Relaxed structures: Sn3Ge8C

In Sn3Ge8C, every Sn atom was replaced by Si or Pb. Each began in the structure of Sn3Ge8C, and the atoms and the lattice relaxed within its symmetry.

Sn3Ge8C (Pm), relaxed in revTPSS (VASP):
{"group": "Pm", "cell": {"a": 7.139, "b": 3.998, "c": 9.947, "beta": 90.77}, "sites": [["C", "1b", 0.8576, 0.5, 0.5616], ["Ge", "1a", 0.0041, 0, 0.0173], ["Ge", "1a", 0.0082, 0, 0.2636], ["Ge", "1a", 0.3176, 0, 0.592], ["Ge", "1a", 0.3337, 0, 0.3464], ["Ge", "1b", 0.1213, 0.5, 0.6514], ["Ge", "1b", 0.1311, 0.5, 0.9072], ["Ge", "1b", 0.5115, 0.5, 0.2755], ["Ge", "1b", 0.8504, 0.5, 0.3563], ["Sn", "1a", 0.6847, 0, 0.8989], ["Sn", "1a", 0.7096, 0, 0.6206], ["Sn", "1b", 0.4704, 0.5, 0.0092]]}

Sn3Ge8C (Pm), relaxed in PBE+D3 (CP2K):
{"group": "Pm", "cell": {"a": 7.208, "b": 4.052, "c": 10.05, "beta": 90.74}, "sites": [["C", "1b", 0.8594, 0.5, 0.5618], ["Ge", "1a", 0.0054, 0, 0.0161], ["Ge", "1a", 0.0058, 0, 0.2629], ["Ge", "1a", 0.3163, 0, 0.588], ["Ge", "1a", 0.3316, 0, 0.3439], ["Ge", "1b", 0.1219, 0.5, 0.6506], ["Ge", "1b", 0.1344, 0.5, 0.9081], ["Ge", "1b", 0.5096, 0.5, 0.2746], ["Ge", "1b", 0.8497, 0.5, 0.3582], ["Sn", "1a", 0.6848, 0, 0.9023], ["Sn", "1a", 0.7078, 0, 0.6253], ["Sn", "1b", 0.4734, 0.5, 0.0082]]}

Si3Ge8C (Pm), relaxed in PBE+D3 (CP2K):
{"group": "Pm", "cell": {"a": 6.727, "b": 3.862, "c": 9.5, "beta": 90.01}, "sites": [["C", "1b", 0.826, 0.5, 0.4105], ["Ge", "1a", 0.3367, 0, 0.6729], ["Ge", "1a", 0.3406, 0, 0.4168], ["Ge", "1a", 0.9876, 0, 0.9886], ["Ge", "1a", 0.9904, 0, 0.7307], ["Ge", "1b", 0.1282, 0.5, 0.3427], ["Ge", "1b", 0.1634, 0.5, 0.0822], ["Ge", "1b", 0.513, 0.5, 0.7606], ["Ge", "1b", 0.8294, 0.5, 0.6269], ["Si", "1a", 0.6716, 0, 0.1013], ["Si", "1a", 0.7024, 0, 0.3486], ["Si", "1b", 0.5106, 0.5, 0.018]]}

Pb3Ge8C (Pm), relaxed in revTPSS (VASP):
{"group": "Pm", "cell": {"a": 7.49, "b": 4.038, "c": 9.912, "beta": 97.47}, "sites": [["C", "1b", 0.9102, 0.5, 0.5465], ["Ge", "1a", 0.0219, 0, 0.2542], ["Ge", "1a", 0.3226, 0, 0.6283], ["Ge", "1a", 0.3566, 0, 0.3755], ["Ge", "1a", 0.9639, 0, 0], ["Ge", "1b", 0.0927, 0.5, 0.9078], ["Ge", "1b", 0.1394, 0.5, 0.6638], ["Ge", "1b", 0.5315, 0.5, 0.3091], ["Ge", "1b", 0.88, 0.5, 0.3451], ["Pb", "1a", 0.6074, 0, 0.8629], ["Pb", "1a", 0.7368, 0, 0.5735], ["Pb", "1b", 0.437, 0.5, 0.0331]]}

Pb3Ge8C (Pm), relaxed in PBE+D3 (CP2K):
{"group": "Pm", "cell": {"a": 7.579, "b": 4.096, "c": 9.976, "beta": 98.33}, "sites": [["C", "1b", 0.9086, 0.5, 0.5455], ["Ge", "1a", 0.0175, 0, 0.2546], ["Ge", "1a", 0.3189, 0, 0.6283], ["Ge", "1a", 0.3594, 0, 0.3758], ["Ge", "1a", 0.9666, 0, 0.9979], ["Ge", "1b", 0.0984, 0.5, 0.9097], ["Ge", "1b", 0.1361, 0.5, 0.663], ["Ge", "1b", 0.5273, 0.5, 0.3043], ["Ge", "1b", 0.8764, 0.5, 0.3458], ["Pb", "1a", 0.6075, 0, 0.8662], ["Pb", "1a", 0.7398, 0, 0.5797], ["Pb", "1b", 0.4436, 0.5, 0.0291]]}

Pb3Ge8C (Pm), held on the lattice of Sn3Ge8C, relaxed in LDA (GPAW):
{"group": "Pm", "cell": {"a": 7.038, "b": 3.945, "c": 9.807, "beta": 90.78}, "sites": [["C", "1b", 0.8785, 0.5, 0.5541], ["Ge", "1a", 0.0213, 0, 0.2597], ["Ge", "1a", 0.3118, 0, 0.5992], ["Ge", "1a", 0.3412, 0, 0.3546], ["Ge", "1a", 0.9925, 0, 0.0167], ["Ge", "1b", 0.1105, 0.5, 0.9059], ["Ge", "1b", 0.1235, 0.5, 0.6543], ["Ge", "1b", 0.5237, 0.5, 0.2901], ["Ge", "1b", 0.8685, 0.5, 0.3524], ["Pb", "1a", 0.6677, 0, 0.8882], ["Pb", "1a", 0.7098, 0, 0.601], ["Pb", "1b", 0.4511, 0.5, 0.0238]]}

Pb3Ge8C (Pm), held on the lattice of Sn3Ge8C, relaxed in PBE+D3 (CP2K):
{"group": "Pm", "cell": {"a": 7.203, "b": 4.052, "c": 10.054, "beta": 90.68}, "sites": [["C", "1b", 0.873, 0.5, 0.5532], ["Ge", "1a", 0.0059, 0, 0.0178], ["Ge", "1a", 0.0152, 0, 0.2614], ["Ge", "1a", 0.309, 0, 0.5951], ["Ge", "1a", 0.3359, 0, 0.3521], ["Ge", "1b", 0.1188, 0.5, 0.9041], ["Ge", "1b", 0.1191, 0.5, 0.6498], ["Ge", "1b", 0.5153, 0.5, 0.2852], ["Ge", "1b", 0.8604, 0.5, 0.3538], ["Pb", "1a", 0.6814, 0, 0.8969], ["Pb", "1a", 0.706, 0, 0.613], ["Pb", "1b", 0.46, 0.5, 0.0173]]}
